Crystal record: TiV3In2Ge2 (P3m1)

This crystal was built from TiV3In2C2 (P3m1) by replacing C by Ge.

How was it computed?
Our DFT code relaxed the cell in r2SCAN, with our DFT code's soft PAW datasets, plane waves to 500 eV, Gaussian smearing of 0.1 eV. A copy was also relaxed with the hybrid HSE06 (our DFT code) and PBEsol (our DFT code).

Computing times, on virtual CPUs of a shared AMD EPYC server
Method | k-points | One run
r2SCAN (our DFT code) | 14×14×3 | 1.7 min on 1 CPU
r2SCAN (VASP) | 14×14×3 | not given
PBEsol (our DFT code) | 14×14×3 | 60 s on 1 CPU
MVS (VASP) | 14×14×3 | not given
r2SCAN+D3(BJ) (our DFT code) | 14×14×3 | 67 s on 1 CPU
HSE06 (our DFT code) | 11×11×3 | 90 s on 8 CPUs
One run is the wall time to compute the 8-atom cell from scratch, at fixed geometry with those k-points, plus any analysis of its bands, orbitals and charges, which differs between methods.

HSE06 tends to make a metal's bands too wide and its moments too large, so a GGA is often nearer to measurement. The density of states is a broadened average over interpolated bands, and can be 20% or more from the value at the Fermi level itself.

Where are the atoms?
data_TiV3In2Ge2
_symmetry_space_group_name_H-M 'P3m1'
_symmetry_Int_Tables_number 156
_cell_length_a 3.4
_cell_length_b 3.4
_cell_length_c 14.18
_cell_angle_alpha 90
_cell_angle_beta 90
_cell_angle_gamma 120
loop_
_atom_site_label
_atom_site_fract_x
_atom_site_fract_y
_atom_site_fract_z
Ge1 0.6667 0.3333 0.4235
Ge2 0.6667 0.3333 0.9135
Ti1 0 0 0.0234
V1 0 0 0.3245
V2 0.3333 0.6667 0.5225
V3 0.3333 0.6667 0.8152
In1 0 0 0.6684
In2 0.3333 0.6667 0.1782

What does the calculation predict?
Formation energy (eV/atom): r2SCAN gives 0.074, HSE06 gives 0.085, PBEsol gives 0.073
Volume per atom (Å³): r2SCAN gives 17.74, HSE06 gives 17.53, PBEsol gives 17.28
Density of states at E_F (states/eV per atom): r2SCAN gives 0.87, HSE06 gives 0.61, PBEsol gives 0.85

It has no band gap in r2SCAN, and the states at the Fermi level are mainly V d. It has none in HSE06 either. The machine-learned potential SevenNet-0 has no result, as it relaxes the crystal to another structure.

What is known of its stability?
In r2SCAN it is unstable against its elements.